ZrNiSi2 (Pmn21)

The starting structure is that of NiSi (Pnma), with half of the Ni replaced by Zr in one ordered arrangement.

VASP relaxed the cell in PBEsol, with PBE PAW potentials (Si, Ni, Zr_sv), a 450 eV cutoff, Gaussian smearing of 0.1 eV. A copy was also relaxed with the machine-learned potential PET-OMat-S.

Computing times, on virtual CPUs of a shared server
Method | k-points | One run
PBEsol (VASP) | 11×7×8 | 2.4 min on 2 CPUs
PET-OMat-S | n/a | under 1 s on 1 CPU
One run is the wall time to compute the 8-atom cell from scratch, at fixed geometry with those k-points, plus any analysis of its bands, orbitals and charges, which differs between methods.

The density of states is a broadened average over interpolated bands, and can be 20% or more from the value at the Fermi level itself. The properties listed below are for a state with no moment on Ni.

The crystal is orthorhombic, Pmn21 (No. 31), with a = 3.846 Å, b = 5.642 Å, c = 5.184 Å. Its sites are Si 2a (0, 0.753, 0.358), 2a (0, 0.364, 0.135); Ni 2a (0, 0.399, 0.640); Zr 2a (0, 0.906, 0.866).

Property | PBEsol | PET-OMat-S
Formation energy (eV/atom) | −0.734 | −0.625
Volume per atom (Å³) | 14.06 | 14.48
Bulk modulus (GPa) | n/a | 139
Density of states at E_F (states/eV per atom) | 0.30 | n/a

It has no band gap in PBEsol, and the states at the Fermi level are mainly Zr d and Ni d.

At 0 K, PET-OMat-S finds no imaginary vibration in a supercell of 64 atoms.